Crystal record: Hf2Zr2SnO10 (R-3m)

Hf2Zr2SnO10 was derived from Hf2Zr2TiO10 (R-3m; itself made from ZrO2 by substitution) by replacing Ti by Sn.

PBEsol: plane-wave DFT, gave the structure
PBEsol0: hybrid DFT, at the PBEsol geometry
MACE-MPA-0: machine-learned potential, relaxed for itself

Computing times, on virtual CPUs of a shared Intel Xeon (Granite Rapids) server
Method | k-points | One run
PBEsol | 10×10×10 | 3.2 min on 2 CPUs
r2SCAN | 10×10×10 | 3.3 min on 2 CPUs
PBEsol0 | 5×5×5 | 3 min on 6 CPUs
MACE-MPA-0 | n/a | under 1 s on 1 CPU
One run is the wall time to compute the 15-atom cell from scratch, at fixed geometry with those k-points, plus any analysis of its bands, orbitals and charges, which differs between methods.

A machine-learned potential finds that this structure, once disturbed, distorts and gains at least 24 meV per atom. The PBEsol0 k-mesh misses a band edge, which was reached by a step of 0.26 eV along the PBEsol bands.

data_Hf2Zr2SnO10
_symmetry_space_group_name_H-M 'R-3m'
_symmetry_Int_Tables_number 166
_cell_length_a 3.559
_cell_length_b 3.559
_cell_length_c 44.324
_cell_angle_alpha 90
_cell_angle_beta 90
_cell_angle_gamma 120
loop_
_atom_site_label
_atom_site_fract_x
_atom_site_fract_y
_atom_site_fract_z
O1 0 0 0.4496
O2 0 0 0.1496
O3 0 0 0.2504
O4 0 0 0.0501
O5 0 0 0.3499
Sn1 0 0 0.5
Zr1 0 0 0.3001
Hf1 0 0 0.0995

Band gap (eV): PBEsol gives 2.82, PBEsol0 gives 5.00
Formation energy (eV/atom): PBEsol gives −3.087, MACE-MPA-0 gives −3.161
Volume per atom (Å³): PBEsol gives 10.80, MACE-MPA-0 gives 11.15
Bulk modulus (GPa): MACE-MPA-0 gives 242
Harmonic-mean electron mass (m_e): PBEsol gives 2.107
Harmonic-mean hole mass (m_e): PBEsol gives 0.86

In PBEsol the gap is indirect; the valence edge is mainly O p; the conduction edge is mainly Sn s and O p.

At 0 K, MACE-MPA-0 finds it unstable, with imaginary vibration in a supercell of 60 atoms (down to 204i cm⁻¹).